Sr3P2 (R-3c)

This crystal was derived from Sr3As2 (P-3m1) by relaxing it anew from a structure of space group R-3c, then replacing As by P.

How was it computed?
HSE06: hybrid DFT (our DFT code), gave the structure
r2SCAN: meta-GGA DFT (our DFT code), relaxed for itself
r2SCAN+SOC: meta-GGA DFT (our DFT code), relaxed for itself

Computing times, on virtual CPUs of a shared AMD EPYC server
Method | k-points | One run
HSE06 (our DFT code) | 4×4×4 | 63 s on 2 CPUs
HSE06 (VASP) | 2×2×2 | not given
r2SCAN (our DFT code) | 4×4×4 | 29 s on 1 CPU
r2SCAN+SOC (our DFT code) | 4×4×4 | 34 s on 2 CPUs
B3PW91 (VASP) | 2×2×2 | not given
One run is the wall time to compute the 10-atom cell from scratch, at fixed geometry with those k-points, plus any analysis of its bands, orbitals and charges, which differs between methods. Semilocal runs correct the energies, forces and stresses of HSE06 (VASP) for a coarse k-mesh, and a single run's time leaves them out.

The formation energy's elemental references include orthorhombic P.

Where are the atoms?
The crystal is trigonal (R-3c). Its primitive cell in POSCAR format:
Sr3P2
1.0
3.8531 2.2246 6.7592
-3.8531 2.2246 6.7592
0 -4.4492 6.7592
P Sr
4 6
Direct
0.6454 0.6454 0.6454
0.3546 0.3546 0.3546
0.8546 0.8546 0.8546
0.1454 0.1454 0.1454
0.0438 0.4562 0.75
0.9562 0.5438 0.25
0.75 0.0438 0.4562
0.25 0.9562 0.5438
0.4562 0.75 0.0438
0.5438 0.25 0.9562

What is known of its stability?
At 0 K, PBEsol in our DFT code finds no imaginary vibration at the zone centre.

What does the calculation predict?
Property | Method and value
Band gap (eV) | HSE06 gives 1.71, r2SCAN gives 1.45, r2SCAN+SOC gives 1.45
Formation energy (eV/atom) | HSE06 gives −1.155, r2SCAN gives −1.248, r2SCAN+SOC gives −1.248
Volume per atom (Å³) | HSE06 gives 34.76, r2SCAN gives 34.94, r2SCAN+SOC gives 34.94
Harmonic-mean electron mass (m_e) | HSE06 gives 0.235, r2SCAN gives 0.249, r2SCAN+SOC gives 0.249

In HSE06 the gap is nearly direct; the conduction edge is mainly P s and Sr s. Local-orbital optB88-vdW in the program CP2K disagrees on the band gap, giving 0.99 eV. PBEsol in our DFT code disagrees on the band gap, giving 1.01 eV.